Relaxed structures: La2Cu2Ga

One point defect at a time was put into La2Cu2Ga: Ga-on-Cu antisite; La vacancy. The perfect cell has 35 atoms. Its lattice was held, and the atoms relaxed.

La2Cu2Ga (C2/m), relaxed in r2SCAN:
{"group": "C2/m", "cell": {"a": 7.014, "b": 9.184, "c": 4.338, "beta": 128.2}, "sites": [["Cu", "4i", 0.242, 0.5, 0.7419], ["Ga", "2c", 0, 0, 0.5], ["La", "4g", 0, 0.3034, 0]]}

A neutral Ga-on-Cu antisite in La2Cu2Ga (C2/m), 35-atom cell, relaxed in r2SCAN:
35
Lattice="0 0 -9.1837 2.1688 8.2669 4.5918 8.6754 -5.5113 0" pbc="T T T"
La 6.534 -2.764 -7.3
La 4.393 -0.006 -6.413
La 8.71 0.046 -6.408
Ga 4.359 -2.758 -4.592
Ga 8.672 -2.738 -4.592
Cu 2.214 -1.36 -4.592
Cu 6.548 -1.259 -4.592
Cu 2.205 1.295 -4.592
Cu 6.507 1.359 -4.592
Ga 4.33 2.759 -4.592
Ga 8.651 2.751 -4.592
Cu 2.182 4.23 -4.592
Cu 6.53 4.177 -4.592
Cu 2.195 6.857 -4.592
La 4.393 -0.006 -2.77
La 8.71 0.046 -2.776
La 4.366 5.502 -2.779
La 6.534 -2.764 -1.884
La 2.102 2.768 -1.869
La 6.41 2.751 -1.791
La 2.19 8.252 -1.734
Ga 8.663 -4.113 0
Cu 4.376 -1.472 0
Cu 8.653 -1.371 0
Ga 2.207 -0.026 0
Ga 6.484 -0.004 0
Cu 4.267 1.439 0
Cu 8.634 1.415 0
Cu 8.643 4.015 0
Cu 4.289 4.088 0
Ga 2.163 5.484 0
La 2.19 8.252 1.734
La 6.41 2.751 1.791
La 2.102 2.768 1.869
La 4.366 5.502 2.779

A neutral Ga-on-Cu antisite in La2Cu2Ga (C2/m), 35-atom cell, relaxed in PBEsol (doubtful: it relaxed to a cell whose proportions differ from the given one's by over 8%):
35
Lattice="0 0 -9.0261 2.1421 8.1772 4.513 8.5686 -5.4515 0" pbc="T T T"
La 6.443 -2.724 -7.164
La 4.311 -0.012 -6.321
La 8.597 0.037 -6.305
Ga 4.297 -2.73 -4.513
Ga 8.568 -2.71 -4.513
Cu 2.168 -1.336 -4.513
Cu 6.449 -1.252 -4.513
Cu 2.168 1.269 -4.513
Cu 6.42 1.314 -4.513
Ga 4.281 2.725 -4.513
Ga 8.55 2.725 -4.513
Cu 2.151 4.186 -4.513
Cu 6.444 4.151 -4.513
Cu 2.16 6.772 -4.513
La 4.311 -0.012 -2.705
La 8.597 0.037 -2.721
La 4.297 5.444 -2.72
La 6.443 -2.724 -1.863
La 2.113 2.734 -1.853
La 6.369 2.72 -1.793
La 2.146 8.166 -1.72
Ga 8.563 -4.022 0
Cu 4.308 -1.457 0
Cu 8.557 -1.373 0
Ga 2.174 -0.019 0
Ga 6.406 -0.004 0
Cu 4.245 1.436 0
Cu 8.533 1.401 0
Cu 4.263 4.029 0
Cu 8.543 3.98 0
Ga 2.141 5.424 0
La 2.146 8.166 1.72
La 6.369 2.72 1.793
La 2.113 2.734 1.853
La 4.297 5.444 2.72

A neutral La vacancy in La2Cu2Ga (C2/m), 35-atom cell, relaxed in r2SCAN:
{"group": "C2", "cell": {"a": 17.093, "b": 9.184, "c": 10.278, "beta": 107.73}, "sites": [["Cu", "4c", 0.0054, 0.5024, 0.2534], ["Cu", "4c", 0.0641, 0.9865, 0.9674], ["Cu", "4c", 0.067, 0.0027, 0.469], ["Cu", "4c", 0.1386, 0.5051, 0.1894], ["Cu", "4c", 0.149, 0.501, 0.6888], ["Cu", "4c", 0.2067, 0.0068, 0.8965], ["Cu", "4c", 0.2131, 0.0047, 0.3865], ["Ga", "2b", 0, 0.495, 0.5], ["Ga", "4c", 0.072, 0.9778, 0.2202], ["Ga", "4c", 0.1464, 0.5055, 0.9318], ["Ga", "4c", 0.2137, 0.0033, 0.6443], ["La", "2a", 0, 0.6618, 0], ["La", "4c", 0.0593, 0.2087, 0.7374], ["La", "4c", 0.0788, 0.8021, 0.7196], ["La", "4c", 0.1418, 0.6981, 0.438], ["La", "4c", 0.1502, 0.3065, 0.455], ["La", "4c", 0.188, 0.2124, 0.1338], ["La", "4c", 0.2155, 0.7976, 0.1347]]}

A neutral La vacancy in La2Cu2Ga (C2/m), 35-atom cell, relaxed in PBEsol (doubtful: it relaxed to a cell whose proportions differ from the given one's by over 8%):
{"group": "C2", "cell": {"a": 16.906, "b": 9.026, "c": 10.156, "beta": 107.79}, "sites": [["Cu", "4c", 0.0043, 0.5028, 0.2513], ["Cu", "4c", 0.0657, 0.9877, 0.9669], ["Cu", "4c", 0.0669, 0.0031, 0.4693], ["Cu", "4c", 0.1373, 0.5061, 0.1878], ["Cu", "4c", 0.1493, 0.5001, 0.6867], ["Cu", "4c", 0.2052, 0.0064, 0.8977], ["Cu", "4c", 0.2152, 0.0035, 0.3871], ["Ga", "2b", 0, 0.4929, 0.5], ["Ga", "4c", 0.0723, 0.9786, 0.2202], ["Ga", "4c", 0.1461, 0.5063, 0.9322], ["Ga", "4c", 0.2143, 0.0023, 0.6451], ["La", "2a", 0, 0.6699, 0], ["La", "4c", 0.0601, 0.2086, 0.7361], ["La", "4c", 0.0791, 0.8004, 0.718], ["La", "4c", 0.141, 0.6995, 0.4372], ["La", "4c", 0.1495, 0.3033, 0.4504], ["La", "4c", 0.1892, 0.2131, 0.1348], ["La", "4c", 0.2165, 0.7962, 0.136]]}
